Bi2Cl3I3 (P31m)

Bi2Cl3I3 was built from Sb2Cl3I3 (P31m; itself made from BiI3 by substitution) by replacing Sb by Bi.

The geometry is from PBE+D3(BJ) (VASP, 450 eV cutoff) under symmetry constraints. Single-point runs followed with the hybrid HSE06@PBE (GPAW). Values from the machine-learned potential MACE-MPA-0+D3(BJ) follow a separate relaxation.

Computing times, on virtual CPUs of a shared server
Method | k-points | One run
PBE+D3(BJ) (VASP) | 4×4×4 | not given
r2SCAN+D3(BJ) (GPAW) | 4×4×4 | 3.7 min on 2 CPUs
HSE06@PBE (GPAW) | 2×2×2 | 50 s on 2 CPUs
MACE-MPA-0+D3(BJ) | n/a | under 1 s on 1 CPU
One run is the wall time to compute the 8-atom cell from scratch, at fixed geometry with those k-points, plus any analysis of its bands, orbitals and charges, which differs between methods.

Spin-orbit coupling is left out of the properties listed below, though the crystal holds Bi and I. The formation energy's elemental references include the I2 molecule.

data_Bi2Cl3I3
_symmetry_space_group_name_H-M 'P31m'
_symmetry_Int_Tables_number 157
_cell_length_a 7.282
_cell_length_b 7.282
_cell_length_c 6.421
_cell_angle_alpha 90
_cell_angle_beta 90
_cell_angle_gamma 120
loop_
_atom_site_label
_atom_site_fract_x
_atom_site_fract_y
_atom_site_fract_z
Cl1 0 0.645 0.2511
Bi1 0.3333 0.6667 0.0207
I1 0 0.327 0.7351

Property | Method and value
Band gap (eV) | PBE+D3(BJ) gives 2.39, HSE06@PBE gives 3.26
Formation energy (eV/atom) | PBE+D3(BJ) gives −0.926, MACE-MPA-0+D3(BJ) gives −1.009
Volume per atom (Å³) | PBE+D3(BJ) gives 36.86, MACE-MPA-0+D3(BJ) gives 38.86
Mean static permittivity | PBE+D3(BJ) gives 13.3
Bulk modulus (GPa) | PBE+D3(BJ) gives 10, MACE-MPA-0+D3(BJ) gives 8
Harmonic-mean electron mass (m_e) | PBE+D3(BJ) gives 0.471

In PBE+D3(BJ) the gap is direct; the valence edge is mainly I p; the conduction edge is mainly Bi p.

At 0 K, PBE+D3(BJ) finds no imaginary vibration at the zone centre.